Crystal record: FeNiSeTe (P-6m2)

FeNiSeTe was modelled from Fe2SeTe (P-6m2; itself made from FeSe by substitution) by making a 2 + 2 superlattice of Fe and Ni (0001) planes.

The geometry is from PBE (VASP, 450 eV cutoff) under symmetry constraints. Values from the machine-learned potential PET-OMat-S follow a separate relaxation.

Computing times, on virtual CPUs of a shared server
Method | k-points | One run
PBE (VASP) | 11×11×4 | 2.3 min on 8 CPUs
PET-OMat-S | n/a | under 1 s on 1 CPU
One run is the wall time to compute the 8-atom cell from scratch, at fixed geometry with those k-points, plus any analysis of its bands, orbitals and charges, which differs between methods.

The density of states is a broadened average over interpolated bands, and can be 20% or more from the value at the Fermi level itself. Bulk FeNiSeTe (2 + 2 superlattice) was computed with parallel spins. At its relaxed geometry under PBE, one antiparallel start ends about 150 meV per magnetic atom higher, and no other order was tried.

The crystal is hexagonal (P-6m2). Its primitive cell in POSCAR format:
FeNiSeTe
1.0
3.9283 0 0
-1.9642 3.402 0
0 0 10.4617
Ni Fe Se Te
2 2 2 2
Direct
0 0 0.3774
0 0 0.6226
0 0 0.8872
0 0 0.1128
0.6667 0.3333 0
0.6667 0.3333 0.5
0.3333 0.6667 0.2538
0.3333 0.6667 0.7462

At 0 K, PET-OMat-S finds it unstable, with imaginary vibration in a supercell of 32 atoms (down to 29i cm⁻¹).

Property | PBE | PET-OMat-S
Formation energy (eV/atom) | −0.073 | −0.068
Spin moment per atom (μB) | 0.59 | n/a
Volume per atom (Å³) | 17.48 | 17.56
Bulk modulus (GPa) | n/a | 73
Density of states within 0.4 eV of E_F (states/eV per atom) | 1.00 | n/a

It has no band gap in PBE, and the states at the Fermi level are mainly Fe d and Ni d.